Relaxed structures: Ir5Ni3Ge4

Hydrostatic pressure was applied to Ir5Ni3Ge4. The atoms and the lattice relaxed at each pressure.

Ir5Ni3Ge4 (Pmm2), unstable to distortion according to a learned potential, relaxed in r2SCAN:
{"group": "Pmm2", "cell": {"a": 3.967, "b": 5.353, "c": 7.666}, "sites": [["Ge", "1a", 0, 0, 0.6514], ["Ge", "1b", 0, 0.5, 0.3635], ["Ge", "1c", 0.5, 0, 0.1203], ["Ge", "1d", 0.5, 0.5, 0.8674], ["Ir", "1a", 0, 0, 0.308], ["Ir", "1b", 0, 0.5, 0.6925], ["Ir", "1d", 0.5, 0.5, 0.1799], ["Ir", "2h", 0.5, 0.2464, 0.5057], ["Ni", "1c", 0.5, 0, 0.8163], ["Ni", "2g", 0, 0.243, 0.9946]]}

Ir5Ni3Ge4 (Pmm2), at 2 GPa, relaxed in PBEsol:
{"group": "Pmm2", "cell": {"a": 3.971, "b": 5.306, "c": 7.585}, "sites": [["Ge", "1a", 0, 0, 0.655], ["Ge", "1b", 0, 0.5, 0.361], ["Ge", "1c", 0.5, 0, 0.1223], ["Ge", "1d", 0.5, 0.5, 0.8645], ["Ir", "1a", 0, 0, 0.3101], ["Ir", "1b", 0, 0.5, 0.6901], ["Ir", "1d", 0.5, 0.5, 0.1792], ["Ir", "2h", 0.5, 0.2464, 0.5059], ["Ni", "1c", 0.5, 0, 0.8174], ["Ni", "2g", 0, 0.2437, 0.9943]]}

Ir5Ni3Ge4 (Pmm2), at 4 GPa, relaxed in PBEsol:
{"group": "Pmm2", "cell": {"a": 3.964, "b": 5.289, "c": 7.564}, "sites": [["Ge", "1a", 0, 0, 0.6558], ["Ge", "1b", 0, 0.5, 0.3607], ["Ge", "1c", 0.5, 0, 0.1224], ["Ge", "1d", 0.5, 0.5, 0.8642], ["Ir", "1a", 0, 0, 0.3102], ["Ir", "1b", 0, 0.5, 0.69], ["Ir", "1d", 0.5, 0.5, 0.179], ["Ir", "2h", 0.5, 0.2464, 0.506], ["Ni", "1c", 0.5, 0, 0.8176], ["Ni", "2g", 0, 0.2436, 0.9941]]}

Ir5Ni3Ge4 (Pmm2), at 6 GPa, relaxed in PBEsol:
{"group": "Pmm2", "cell": {"a": 3.958, "b": 5.272, "c": 7.543}, "sites": [["Ge", "1a", 0, 0, 0.6565], ["Ge", "1b", 0, 0.5, 0.3603], ["Ge", "1c", 0.5, 0, 0.1224], ["Ge", "1d", 0.5, 0.5, 0.8639], ["Ir", "1a", 0, 0, 0.3103], ["Ir", "1b", 0, 0.5, 0.6898], ["Ir", "1d", 0.5, 0.5, 0.1788], ["Ir", "2h", 0.5, 0.2464, 0.5061], ["Ni", "1c", 0.5, 0, 0.8179], ["Ni", "2g", 0, 0.2436, 0.994]]}

Ir5Ni3Ge4 (Pmm2), at 6 GPa, relaxed in r2SCAN:
{"group": "Pmm2", "cell": {"a": 3.946, "b": 5.296, "c": 7.602}, "sites": [["Ge", "1a", 0, 0, 0.6538], ["Ge", "1b", 0, 0.5, 0.3626], ["Ge", "1c", 0.5, 0, 0.1204], ["Ge", "1d", 0.5, 0.5, 0.8666], ["Ir", "1a", 0, 0, 0.3082], ["Ir", "1b", 0, 0.5, 0.6921], ["Ir", "1d", 0.5, 0.5, 0.1794], ["Ir", "2h", 0.5, 0.2464, 0.506], ["Ni", "1c", 0.5, 0, 0.8171], ["Ni", "2g", 0, 0.2429, 0.994]]}
